Orthorhombic Nb2TiMo from first principles

This crystal was modelled from Nb2WMo (Cmm2; itself made from Mo by substitution) by replacing W by Ti.

How was it computed?
Our DFT code relaxed the cell in r2SCAN, with our DFT code's soft PAW datasets, plane waves to 500 eV, Gaussian smearing of 0.1 eV. A copy was also relaxed with PBEsol (our DFT code).

Computing times, on virtual CPUs of a shared AMD EPYC server
Method | k-points | One run
r2SCAN (our DFT code) | 14×14×4 | 58 s on 1 CPU
PBEsol (our DFT code) | 14×14×4 | 46 s on 1 CPU
SCAN (VASP) | 14×14×4 | not given
MS-PBEl (VASP) | 14×14×4 | not given
HSE06 (our DFT code) | 11×11×3 | 70 s on 2 CPUs
HISS (our DFT code) | 11×11×3 | 75 s on 2 CPUs
PBEsol+DMFT (w2dynamics) | 16×16×4 | not given
One run is the wall time to compute the 4-atom cell from scratch, at fixed geometry with those k-points, plus any analysis of its bands, orbitals and charges, which differs between methods. DMFT's k-points and times are for primitive cells, which can have fewer atoms, and one run covers its bands and all the iterations of its loop.

The plasma energy is the unscreened one, from the bands' slopes on the Fermi surface, which was sampled on a fine grid of its own, and not on the k-mesh. It is not the plasmon's energy, which is shifted by transitions between bands. Among metals that have been measured, Drude fits to optical data mostly come within 10% of such values for simple and noble metals. They are up to about 40% lower for transition metals and their compounds, and lower still for strongly correlated ones. The mean over directions is a root mean square. The resistivity is only the part that phonons cause in a perfect, ordered crystal, by the Boltzmann equation with harmonic phonons and no thermal expansion. In tests, half of 74 compounds measured 1.1 to 2 times r2SCAN's value, or 1.2 to 2.1 times PBEsol's, in part from their defects. A quarter measured more, carbides often several times as much, and a few about a third less than was computed. With a mean free path under about 3 nm a real metal's resistivity begins to saturate. That is left out, and may be why PBEsol puts titanium's and vanadium's about 25% high. Vanadium's is 60% high in r2SCAN, which makes its coupling too strong. The mean over directions is the inverse of the mean conductivity, and is near a polycrystal's value.

Where are the atoms?
The crystal is orthorhombic (Cmm2). Its primitive cell in extended XYZ format, in Å:
4
Lattice="1.6212 -2.3308 0 1.6212 2.3308 0 0 0 9.0173" pbc="T T T"
Nb 0 0 4.529
Nb 1.621 0 2.15
Mo 0 0 8.981
Ti 1.621 0 6.883

What does the calculation predict?
Property | Method and value
Formation energy (eV/atom) | r2SCAN gives −0.025, PBEsol gives −0.032
Volume per atom (Å³) | r2SCAN gives 17.04, PBEsol gives 16.56
Resistivity from phonons at 300 K (mean over directions), in μΩ cm | r2SCAN gives 45.2, PBEsol gives 33.6
Drude plasma energy (mean over directions), in eV | r2SCAN gives 5.74, PBEsol gives 5.96

It has no band gap in r2SCAN, and the states at the Fermi level are mainly Nb d and Ti d. It has none in HSE06 or HISS either. Dynamical mean-field theory (PBEsol+DMFT in w2dynamics; U = 3.2 eV and J = 0.53 eV on Mo d; U = 3 eV and J = 0.48 eV on Nb d; U = 3.7 eV and J = 0.57 eV on Ti d) describes the paramagnet at 600 K. Such results depend on U and J. The paramagnet is a Fermi liquid. It has a mass enhancement of 1.2 and no large unscreened d moment.

What has been measured?
A sample of this composition has been made, with a cell that fits Im-3m (Li et al., 2025).

What is known of its stability?
At 0 K, r2SCAN finds no imaginary vibration in a supercell of 200 atoms.